Relaxed structures: TiNi

The crystal structure of TiNi at 9 GPa was changed from CsCl type to Pmma or CuPt type. The composition was held, and the atoms and the lattice relaxed at 9 GPa within each structure's symmetry.

TiNi (Pm-3m), at 9 GPa, relaxed in TPSS (VASP):
{"group": "Pm-3m", "cell": {"a": 2.933}, "sites": [["Ni", "1a", 0, 0, 0], ["Ti", "1b", 0.5, 0.5, 0.5]]}

TiNi (Pm-3m), at 9 GPa, relaxed in LDA (CP2K):
{"group": "Pm-3m", "cell": {"a": 2.894}, "sites": [["Ni", "1a", 0, 0, 0], ["Ti", "1b", 0.5, 0.5, 0.5]]}

TiNi (Pmma), at 9 GPa, relaxed in PBEsol (GPAW):
{"group": "Pmma", "cell": {"a": 4.174, "b": 2.621, "c": 4.517}, "sites": [["Ni", "2e", 0.25, 0, 0.182], ["Ti", "2f", 0.25, 0.5, 0.7107]]}

TiNi (Pmma), at 9 GPa, relaxed in TPSS (VASP):
{"group": "Pmma", "cell": {"a": 4.19, "b": 2.632, "c": 4.526}, "sites": [["Ni", "2e", 0.25, 0, 0.1826], ["Ti", "2f", 0.25, 0.5, 0.7106]]}

TiNi (Pmma), at 9 GPa, relaxed in LDA (CP2K):
{"group": "Pmma", "cell": {"a": 4.126, "b": 2.589, "c": 4.484}, "sites": [["Ni", "2e", 0.25, 0, 0.1818], ["Ti", "2f", 0.25, 0.5, 0.7108]]}

TiNi (R-3m), at 9 GPa, relaxed in PBEsol (GPAW):
{"group": "R-3m", "cell": {"a": 2.686, "c": 12.057}, "sites": [["Ni", "3b", 0, 0, 0.5], ["Ti", "3a", 0, 0, 0]]}

TiNi (R-3m), at 9 GPa, relaxed in TPSS (VASP):
{"group": "R-3m", "cell": {"a": 2.701, "c": 12.067}, "sites": [["Ni", "3b", 0, 0, 0.5], ["Ti", "3a", 0, 0, 0]]}

TiNi (R-3m), at 9 GPa, relaxed in LDA (CP2K):
{"group": "R-3m", "cell": {"a": 2.649, "c": 11.968}, "sites": [["Ni", "3b", 0, 0, 0.5], ["Ti", "3a", 0, 0, 0]]}
